Relaxed structures: CdSbAlS4

Hydrostatic pressure was applied to CdSbAlS4. The atoms and the lattice relaxed at each pressure.

CdSbAlS4 (I-4), at 1.5 GPa, relaxed in PBEsol (Quantum ESPRESSO):
{"group": "I-4", "cell": {"a": 5.421, "c": 11.146}, "sites": [["Al", "2d", 0, 0.5, 0.75], ["Cd", "2c", 0, 0.5, 0.25], ["S", "8g", 0.1873, 0.7699, 0.8747], ["Sb", "2b", 0, 0, 0.5]]}

CdSbAlS4 (I-4), at 3 GPa, relaxed in PBEsol (Quantum ESPRESSO):
{"group": "I-4", "cell": {"a": 5.385, "c": 10.859}, "sites": [["Al", "2d", 0, 0.5, 0.75], ["Cd", "2c", 0, 0.5, 0.25], ["S", "8g", 0.1821, 0.7753, 0.8772], ["Sb", "2b", 0, 0, 0.5]]}

CdSbAlS4 (I-4), at 4.5 GPa, relaxed in PBEsol (Quantum ESPRESSO):
{"group": "I-4", "cell": {"a": 5.358, "c": 10.536}, "sites": [["Al", "2d", 0, 0.5, 0.75], ["Cd", "2c", 0, 0.5, 0.25], ["S", "8g", 0.1769, 0.7808, 0.8798], ["Sb", "2b", 0, 0, 0.5]]}

CdSbAlS4 (I-4), at 6 GPa, relaxed in PBEsol (Quantum ESPRESSO):
{"group": "I-4", "cell": {"a": 5.336, "c": 10.338}, "sites": [["Al", "2d", 0, 0.5, 0.75], ["Cd", "2c", 0, 0.5, 0.25], ["S", "8g", 0.1742, 0.7838, 0.8813], ["Sb", "2b", 0, 0, 0.5]]}
